Relaxed structures: Ta10ZrV

In Ta10ZrV, every Zr atom was replaced by Cr, Nb or Mo. Each began in the structure of Ta10ZrV, and the atoms and the lattice relaxed within its symmetry.

Ta10ZrV (C2/m), relaxed in r2SCAN (our DFT code):
{"group": "C2/m", "cell": {"a": 9.352, "b": 6.619, "c": 7.379, "beta": 108.82}, "sites": [["Ta", "4e", 0.25, 0.25, 0], ["Ta", "4i", 0.165, 0, 0.6659], ["Ta", "4i", 0.1687, 0.5, 0.6687], ["Ta", "8j", 0.0832, 0.2599, 0.3337], ["V", "2b", 0, 0.5, 0], ["Zr", "2a", 0, 0, 0]]}

Ta10ZrV (C2/m), relaxed in vdW-DF3-opt1 (Quantum ESPRESSO):
{"group": "C2/m", "cell": {"a": 9.285, "b": 6.546, "c": 7.345, "beta": 108.9}, "sites": [["Ta", "4e", 0.25, 0.25, 0], ["Ta", "4i", 0.1659, 0, 0.6659], ["Ta", "4i", 0.1678, 0.5, 0.6685], ["Ta", "8j", 0.0832, 0.2578, 0.3332], ["V", "2b", 0, 0.5, 0], ["Zr", "2a", 0, 0, 0]]}

Ta10ZrV (C2/m), relaxed in r2SCAN+rVV10 (our DFT code):
{"group": "C2/m", "cell": {"a": 9.324, "b": 6.595, "c": 7.358, "beta": 108.83}, "sites": [["Ta", "4e", 0.25, 0.25, 0], ["Ta", "4i", 0.1651, 0, 0.6657], ["Ta", "4i", 0.1685, 0.5, 0.6685], ["Ta", "8j", 0.0832, 0.2594, 0.3334], ["V", "2b", 0, 0.5, 0], ["Zr", "2a", 0, 0, 0]]}

Ta10VCr (C2/m), relaxed in PBEsol (our DFT code):
{"group": "C2/m", "cell": {"a": 9.154, "b": 6.456, "c": 7.187, "beta": 108.65}, "sites": [["Cr", "2a", 0, 0, 0], ["Ta", "4e", 0.25, 0.25, 0], ["Ta", "4i", 0.1648, 0.5, 0.6651], ["Ta", "4i", 0.1677, 0, 0.6656], ["Ta", "8j", 0.0788, 0.2468, 0.3151], ["V", "2b", 0, 0.5, 0]]}

Ta10VCr (C2/m), relaxed in vdW-DF3-opt1 (Quantum ESPRESSO):
{"group": "C2/m", "cell": {"a": 9.16, "b": 6.458, "c": 7.194, "beta": 108.68}, "sites": [["Cr", "2a", 0, 0, 0], ["Ta", "4e", 0.25, 0.25, 0], ["Ta", "4i", 0.1649, 0.5, 0.6656], ["Ta", "4i", 0.1677, 0, 0.6659], ["Ta", "8j", 0.0789, 0.2469, 0.3152], ["V", "2b", 0, 0.5, 0]]}

Ta10VCr (C2/m), relaxed in r2SCAN+rVV10 (our DFT code):
{"group": "C2/m", "cell": {"a": 9.21, "b": 6.487, "c": 7.207, "beta": 108.59}, "sites": [["Cr", "2a", 0, 0, 0], ["Ta", "4e", 0.25, 0.25, 0], ["Ta", "4i", 0.1634, 0.5, 0.6624], ["Ta", "4i", 0.1678, 0, 0.6633], ["Ta", "8j", 0.0781, 0.2461, 0.3123], ["V", "2b", 0, 0.5, 0]]}

Ta10VCr (C2/m), relaxed in HSE06 (our DFT code):
{"group": "C2/m", "cell": {"a": 9.257, "b": 6.473, "c": 7.267, "beta": 108.38}, "sites": [["Cr", "2a", 0, 0, 0], ["Ta", "4e", 0.25, 0.25, 0], ["Ta", "4i", 0.1612, 0.5, 0.6571], ["Ta", "4i", 0.1679, 0, 0.659], ["Ta", "8j", 0.0761, 0.2459, 0.3052], ["V", "2b", 0, 0.5, 0]]}

Ta10NbV (C2/m), relaxed in r2SCAN (our DFT code):
{"group": "C2/m", "cell": {"a": 9.296, "b": 6.564, "c": 7.336, "beta": 108.6}, "sites": [["Nb", "2a", 0, 0, 0], ["Ta", "4e", 0.25, 0.25, 0], ["Ta", "4i", 0.1646, 0.5, 0.6637], ["Ta", "4i", 0.1667, 0, 0.6624], ["Ta", "8j", 0.0807, 0.2526, 0.3231], ["V", "2b", 0, 0.5, 0]]}

Ta10NbV (C2/m), relaxed in PBEsol (our DFT code):
{"group": "C2/m", "cell": {"a": 9.224, "b": 6.497, "c": 7.305, "beta": 108.87}, "sites": [["Nb", "2a", 0, 0, 0], ["Ta", "4e", 0.25, 0.25, 0], ["Ta", "4i", 0.1653, 0.5, 0.666], ["Ta", "4i", 0.1673, 0, 0.6652], ["Ta", "8j", 0.0814, 0.2524, 0.3256], ["V", "2b", 0, 0.5, 0]]}

Ta10NbV (C2/m), relaxed in vdW-DF3-opt1 (Quantum ESPRESSO):
{"group": "C2/m", "cell": {"a": 9.228, "b": 6.502, "c": 7.311, "beta": 108.85}, "sites": [["Nb", "2a", 0, 0, 0], ["Ta", "4e", 0.25, 0.25, 0], ["Ta", "4i", 0.1655, 0.5, 0.6665], ["Ta", "4i", 0.1674, 0, 0.6656], ["Ta", "8j", 0.0815, 0.2525, 0.3258], ["V", "2b", 0, 0.5, 0]]}

Ta10NbV (C2/m), relaxed in r2SCAN+rVV10 (our DFT code):
{"group": "C2/m", "cell": {"a": 9.27, "b": 6.54, "c": 7.32, "beta": 108.66}, "sites": [["Nb", "2a", 0, 0, 0], ["Ta", "4e", 0.25, 0.25, 0], ["Ta", "4i", 0.1647, 0.5, 0.6641], ["Ta", "4i", 0.1668, 0, 0.6629], ["Ta", "8j", 0.0809, 0.2525, 0.3236], ["V", "2b", 0, 0.5, 0]]}

Ta10NbV (C2/m), relaxed in HSE06 (our DFT code):
{"group": "C2/m", "cell": {"a": 9.339, "b": 6.551, "c": 7.331, "beta": 108.46}, "sites": [["Nb", "2a", 0, 0, 0], ["Ta", "4e", 0.25, 0.25, 0], ["Ta", "4i", 0.1641, 0.5, 0.6595], ["Ta", "4i", 0.1652, 0, 0.6577], ["Ta", "8j", 0.0791, 0.2535, 0.3168], ["V", "2b", 0, 0.5, 0]]}

Ta10VMo (C2/m), relaxed in PBEsol (our DFT code):
{"group": "C2/m", "cell": {"a": 9.178, "b": 6.487, "c": 7.257, "beta": 108.58}, "sites": [["Mo", "2a", 0, 0, 0], ["Ta", "4e", 0.25, 0.25, 0], ["Ta", "4i", 0.164, 0.5, 0.6648], ["Ta", "4i", 0.1681, 0, 0.6642], ["Ta", "8j", 0.0802, 0.2492, 0.3207], ["V", "2b", 0, 0.5, 0]]}

Ta10VMo (C2/m), relaxed in vdW-DF3-opt1 (Quantum ESPRESSO):
{"group": "C2/m", "cell": {"a": 9.185, "b": 6.486, "c": 7.266, "beta": 108.57}, "sites": [["Mo", "2a", 0, 0, 0], ["Ta", "4e", 0.25, 0.25, 0], ["Ta", "4i", 0.1642, 0.5, 0.6653], ["Ta", "4i", 0.1681, 0, 0.6644], ["Ta", "8j", 0.0803, 0.2494, 0.3211], ["V", "2b", 0, 0.5, 0]]}

Ta10VMo (C2/m), relaxed in r2SCAN+rVV10 (our DFT code):
{"group": "C2/m", "cell": {"a": 9.231, "b": 6.521, "c": 7.277, "beta": 108.52}, "sites": [["Mo", "2a", 0, 0, 0], ["Ta", "4e", 0.25, 0.25, 0], ["Ta", "4i", 0.1629, 0.5, 0.6623], ["Ta", "4i", 0.168, 0, 0.6619], ["Ta", "8j", 0.0797, 0.2488, 0.3185], ["V", "2b", 0, 0.5, 0]]}

Ta10VMo (C2/m), relaxed in HSE06 (our DFT code):
{"group": "C2/m", "cell": {"a": 9.28, "b": 6.522, "c": 7.313, "beta": 108.35}, "sites": [["Mo", "2a", 0, 0, 0], ["Ta", "4e", 0.25, 0.25, 0], ["Ta", "4i", 0.1617, 0.5, 0.6576], ["Ta", "4i", 0.1674, 0, 0.6582], ["Ta", "8j", 0.0781, 0.2495, 0.3126], ["V", "2b", 0, 0.5, 0]]}
